Relaxed structures: HfMoSe4

Biaxial strain was applied to HfMoSe4 in the (0001) plane. Positive strain is tensile. The atoms and the rest of the lattice relaxed, so that the only stress is the imposed one.

HfMoSe4 (P-3m1), -0.75% biaxial strain in the (0001) plane, relaxed in PBE+D3(BJ) (GPAW):
{"group": "P-3m1", "cell": {"a": 3.43, "c": 25.407}, "sites": [["Hf", "2d", "1/3", "2/3", 0.8723], ["Mo", "2d", "1/3", "2/3", 0.3777], ["Se", "2d", "1/3", "2/3", 0.0594], ["Se", "2d", "1/3", "2/3", 0.1964], ["Se", "2d", "1/3", "2/3", 0.5586], ["Se", "2d", "1/3", "2/3", 0.6862]]}

HfMoSe4 (P-3m1), +0.75% biaxial strain in the (0001) plane, relaxed in PBE+D3(BJ) (GPAW):
{"group": "P-3m1", "cell": {"a": 3.482, "c": 25.256}, "sites": [["Hf", "2d", "1/3", "2/3", 0.8721], ["Mo", "2d", "1/3", "2/3", 0.3778], ["Se", "2d", "1/3", "2/3", 0.0598], ["Se", "2d", "1/3", "2/3", 0.1963], ["Se", "2d", "1/3", "2/3", 0.5588], ["Se", "2d", "1/3", "2/3", 0.6859]]}

HfMoSe4 (P-3m1), +1.5% biaxial strain in the (0001) plane, relaxed in PBE+D3(BJ) (GPAW):
{"group": "P-3m1", "cell": {"a": 3.508, "c": 25.172}, "sites": [["Hf", "2d", "1/3", "2/3", 0.8722], ["Mo", "2d", "1/3", "2/3", 0.3777], ["Se", "2d", "1/3", "2/3", 0.0599], ["Se", "2d", "1/3", "2/3", 0.1962], ["Se", "2d", "1/3", "2/3", 0.5589], ["Se", "2d", "1/3", "2/3", 0.6859]]}

HfMoSe4 (P-3m1), +1.5% biaxial strain in the (0001) plane, other dimensions held, relaxed in PBE+D3(BJ) (GPAW):
{"group": "P-3m1", "cell": {"a": 3.508, "c": 25.334}, "sites": [["Hf", "2d", "1/3", "2/3", 0.872], ["Mo", "2d", "1/3", "2/3", 0.3778], ["Se", "2d", "1/3", "2/3", 0.0603], ["Se", "2d", "1/3", "2/3", 0.196], ["Se", "2d", "1/3", "2/3", 0.5592], ["Se", "2d", "1/3", "2/3", 0.6855]]}
